Relaxed structures: UNi2B2C

A uniaxial stress strained UNi2B2C along [110]. Positive strain is tensile. The atoms and the rest of the lattice relaxed, so that the only stress is the imposed one.

UNi2B2C (I4/mmm), +0.75% uniaxial strain along [110], spin-polarized, relaxed in PBEsol (VASP):
{"group": "Fmmm", "cell": {"a": 4.869, "b": 4.909, "c": 10.433}, "sites": [["B", "8i", 0, 0, 0.3555], ["C", "4b", 0, 0, 0.5], ["Ni", "8f", 0.25, 0.25, 0.25], ["U", "4a", 0, 0, 0]]}

UNi2B2C (I4/mmm), +1.5% uniaxial strain along [110], spin-polarized, relaxed in PBEsol (VASP):
{"group": "Fmmm", "cell": {"a": 4.867, "b": 4.946, "c": 10.397}, "sites": [["B", "8i", 0, 0, 0.3551], ["C", "4b", 0, 0, 0.5], ["Ni", "8f", 0.25, 0.25, 0.25], ["U", "4a", 0, 0, 0]]}

UNi2B2C (I4/mmm), +2.25% uniaxial strain along [110], spin-polarized, relaxed in PBEsol (VASP):
{"group": "Fmmm", "cell": {"a": 4.867, "b": 4.982, "c": 10.356}, "sites": [["B", "8i", 0, 0, 0.3546], ["C", "4b", 0, 0, 0.5], ["Ni", "8f", 0.25, 0.25, 0.25], ["U", "4a", 0, 0, 0]]}

UNi2B2C (I4/mmm), +2.25% uniaxial strain along [110], other dimensions held, spin-polarized, relaxed in PBEsol (VASP):
{"group": "Fmmm", "cell": {"a": 4.873, "b": 4.982, "c": 10.464}, "sites": [["B", "8i", 0, 0, 0.3555], ["C", "4b", 0, 0, 0.5], ["Ni", "8f", 0.25, 0.25, 0.25], ["U", "4a", 0, 0, 0]]}
